Relaxed structures: TiV3O8

In TiV3O8, one O atom in 16 (site 1 of 3) was replaced by N or Cl. All runs used one cell of 24 atoms, in which the atoms and the lattice relaxed.

TiV3O8 (Cmmm), spin-polarized, relaxed in PBE:
{"group": "Cmmm", "cell": {"a": 6.487, "b": 6.521, "c": 5.749}, "sites": [["O", "4i", 0, 0.299, 0], ["O", "4j", 0, 0.3074, 0.5], ["O", "8o", 0.1993, 0, 0.2437], ["Ti", "2d", 0, 0, 0.5], ["V", "2a", 0, 0, 0], ["V", "4l", 0, 0.5, 0.2439]]}

N substituting for O (site 1 of 3) in TiV3O8 (Cmmm), 1 in 16, spin-polarized, relaxed in PBE:
{"group": "Imm2", "cell": {"a": 6.443, "b": 11.551, "c": 6.702}, "sites": [["N", "2b", 0, 0.5, 0.7117], ["O", "2a", 0, 0, 0.3281], ["O", "2a", 0, 0, 0.7031], ["O", "2b", 0, 0.5, 0.3141], ["O", "4d", 0, 0.2444, 0.3067], ["O", "4d", 0, 0.2517, 0.6934], ["O", "8e", 0.1974, 0.1216, 0.0007], ["O", "8e", 0.2007, 0.3749, 0.0084], ["Ti", "4d", 0, 0.2503, 0.9763], ["V", "2a", 0, 0, 0.9554], ["V", "2b", 0, 0.5, 0.014], ["V", "4d", 0, 0.1332, 0.473], ["V", "4d", 0, 0.3877, 0.5193]]}

Cl substituting for O (site 1 of 3) in TiV3O8 (Cmmm), 1 in 16, spin-polarized, relaxed in PBE:
{"group": "Imm2", "cell": {"a": 6.393, "b": 11.621, "c": 7.083}, "sites": [["Cl", "2b", 0, 0.5, 0.7154], ["O", "2a", 0, 0, 0.3035], ["O", "2a", 0, 0, 0.6885], ["O", "2b", 0, 0.5, 0.3168], ["O", "4d", 0, 0.2454, 0.315], ["O", "4d", 0, 0.2497, 0.6856], ["O", "8e", 0.196, 0.1253, 0.9945], ["O", "8e", 0.1966, 0.3743, 0.0132], ["Ti", "4d", 0, 0.2503, 0.9468], ["V", "2a", 0, 0, 0.0424], ["V", "2b", 0, 0.5, 0.0557], ["V", "4d", 0, 0.1145, 0.5097], ["V", "4d", 0, 0.3578, 0.4663]]}
